Relaxed structures: Ge7Si

Biaxial strain was applied to Ge7Si in the (001) plane. Positive strain is tensile. Indices refer to the conventional cell of the ordered crystal (C2/m). On the cubic axes of the simpler crystal in which Si and Ge aren't told apart, (001) is of the type {110}. The atoms and the rest of the lattice relaxed, so that the only stress is the imposed one.

Ge7Si (C2/m), -0.5% biaxial strain in the (001) plane, relaxed in PBEsol (GPAW):
{"group": "C2/m", "cell": {"a": 11.224, "b": 7.955, "c": 8.024, "beta": 90.0}, "sites": [["Ge", "4i", 0.1876, 0.5, 0.625], ["Ge", "4i", 0.1894, 0, 0.629], ["Ge", "4i", 0.1894, 0, 0.1212], ["Ge", "8j", 0.0616, 0.2494, 0.6261], ["Ge", "8j", 0.0643, 0.2534, 0.1239], ["Si", "4i", 0.1877, 0.5, 0.1248]]}

Ge7Si (C2/m), +0.5% biaxial strain in the (001) plane, relaxed in PBEsol (GPAW):
{"group": "C2/m", "cell": {"a": 11.337, "b": 8.035, "c": 7.985, "beta": 90.0}, "sites": [["Ge", "4i", 0.1871, 0.5, 0.625], ["Ge", "4i", 0.1888, 0, 0.629], ["Ge", "4i", 0.1888, 0, 0.1212], ["Ge", "8j", 0.0621, 0.2495, 0.6262], ["Ge", "8j", 0.0648, 0.2535, 0.1238], ["Si", "4i", 0.1873, 0.5, 0.1248]]}

Ge7Si (C2/m), +1% biaxial strain in the (001) plane, relaxed in PBEsol (GPAW):
{"group": "C2/m", "cell": {"a": 11.393, "b": 8.075, "c": 7.967, "beta": 90.0}, "sites": [["Ge", "4i", 0.1869, 0.5, 0.625], ["Ge", "4i", 0.1885, 0, 0.6291], ["Ge", "4i", 0.1885, 0, 0.1212], ["Ge", "8j", 0.0623, 0.2495, 0.6262], ["Ge", "8j", 0.065, 0.2535, 0.1238], ["Si", "4i", 0.1871, 0.5, 0.1248]]}

Ge7Si (C2/m), +1% biaxial strain in the (001) plane, other dimensions held, relaxed in PBEsol (GPAW):
{"group": "C2/m", "cell": {"a": 11.393, "b": 8.075, "c": 8.004, "beta": 90.0}, "sites": [["Ge", "4i", 0.187, 0.5, 0.625], ["Ge", "4i", 0.1887, 0, 0.629], ["Ge", "4i", 0.1887, 0, 0.1212], ["Ge", "8j", 0.0621, 0.2495, 0.6262], ["Ge", "8j", 0.0649, 0.2535, 0.1238], ["Si", "4i", 0.1873, 0.5, 0.1248]]}
